Relaxed structures: Zr6BiSb

One point defect at a time was put into Zr6BiSb: Sb vacancy; Bi-on-Sb antisite; Bi interstitial. The perfect cell has 32 atoms. Its lattice was held, and the atoms relaxed.

A neutral Sb vacancy in Zr6BiSb (Pm-3), 32-atom cell, relaxed in r2SCAN:
{"group": "Im-3", "cell": {"a": 11.298}, "sites": [["Bi", "8c", 0.25, 0.25, 0.25], ["Sb", "6b", 0, 0, 0.5], ["Zr", "24g", 0, 0.1222, 0.2565], ["Zr", "24g", 0, 0.3746, 0.2482]]}

A neutral Sb vacancy in Zr6BiSb (Pm-3), 32-atom cell, relaxed in PBEsol:
{"group": "Im-3", "cell": {"a": 11.166}, "sites": [["Bi", "8c", 0.25, 0.25, 0.25], ["Sb", "6b", 0, 0, 0.5], ["Zr", "24g", 0, 0.1226, 0.2543], ["Zr", "24g", 0, 0.3751, 0.2483]]}

A neutral Bi-on-Sb antisite in Zr6BiSb (Pm-3), 32-atom cell, relaxed in r2SCAN:
{"group": "Im-3", "cell": {"a": 11.298}, "sites": [["Bi", "2a", 0, 0, 0], ["Bi", "8c", 0.25, 0.25, 0.25], ["Sb", "6b", 0, 0, 0.5], ["Zr", "24g", 0, 0.1247, 0.2545], ["Zr", "24g", 0, 0.3763, 0.2493]]}

A neutral Bi-on-Sb antisite in Zr6BiSb (Pm-3), 32-atom cell, relaxed in PBEsol:
{"group": "Im-3", "cell": {"a": 11.166}, "sites": [["Bi", "2a", 0, 0, 0], ["Bi", "8c", 0.25, 0.25, 0.25], ["Sb", "6b", 0, 0, 0.5], ["Zr", "24g", 0, 0.1247, 0.2541], ["Zr", "24g", 0, 0.3765, 0.2493]]}

A neutral Bi interstitial in Zr6BiSb (Pm-3), 32-atom cell, relaxed in r2SCAN:
33
Lattice="-5.6491 -5.6491 -5.6491 -5.6491 5.6491 -5.6491 5.6491 5.6491 -5.6491" pbc="T T T"
Zr -4.186 6.164 -14.409
Zr -4.43 3.991 -12.89
Zr -6.324 2.205 -12.716
Zr -2.86 1.447 -11.304
Zr -2.734 7.102 -11.343
Zr -8.552 1.446 -11.239
Bi -5.619 -0.134 -11.12
Bi -2.447 4.257 -10.876
Zr -5.501 2.886 -9.934
Zr 0.08 2.897 -9.839
Zr 0.041 8.512 -9.782
Zr -1.348 -0.091 -8.405
Zr -4.215 0.058 -8.434
Zr -1.346 5.405 -8.389
Zr -4.1 5.683 -8.376
Zr -7.166 -0.091 -8.335
Zr 1.457 5.765 -8.313
Sb -2.766 2.645 -8.181
Zr 0.123 2.844 -7.076
Zr -5.572 -2.741 -6.998
Zr -5.606 2.85 -7.047
Zr -2.675 -1.395 -5.703
Bi 5.591 5.669 -5.672
Bi -5.356 0.16 -5.583
Zr -2.71 1.407 -5.594
Zr 2.849 4.256 -5.649
Bi -0.028 0.225 -5.455
Zr -2.861 4.237 -5.545
Zr 0.115 2.867 -4.17
Sb -2.471 2.58 -2.987
Sb 2.691 2.932 -2.945
Sb -2.677 -2.665 -2.805
Zr -1.312 -0.065 -2.744

A neutral Bi interstitial in Zr6BiSb (Pm-3), 32-atom cell, relaxed in PBEsol:
33
Lattice="-5.5831 -5.5831 -5.5831 -5.5831 5.5831 -5.5831 5.5831 5.5831 -5.5831" pbc="T T T"
Zr -4.144 6.124 -14.334
Zr -4.315 4.031 -12.813
Zr -6.142 2.256 -12.525
Zr -2.843 1.424 -11.169
Zr -2.726 7.023 -11.228
Zr -8.408 1.414 -11.143
Bi -5.584 -0.143 -10.993
Bi -2.431 4.208 -10.738
Zr -5.44 2.834 -9.794
Zr 0.067 2.898 -9.702
Zr 0.018 8.426 -9.677
Zr -1.329 -0.092 -8.307
Zr -4.151 0.027 -8.34
Zr -1.352 5.412 -8.279
Zr -4.075 5.59 -8.274
Zr -7.069 -0.088 -8.238
Zr 1.428 5.683 -8.217
Sb -2.734 2.618 -8.092
Zr -5.534 2.821 -6.975
Zr 0.115 2.788 -6.987
Zr -5.481 -2.708 -6.904
Zr -2.7 -1.38 -5.602
Zr 2.798 4.194 -5.567
Bi 5.499 5.611 -5.629
Bi -5.32 0.172 -5.52
Zr -2.683 1.389 -5.527
Bi -0.039 0.178 -5.38
Zr -2.864 4.16 -5.448
Zr 0.142 2.815 -4.12
Sb -2.412 2.53 -2.928
Sb 2.706 2.835 -2.89
Sb -2.646 -2.635 -2.763
Zr -1.306 -0.077 -2.718
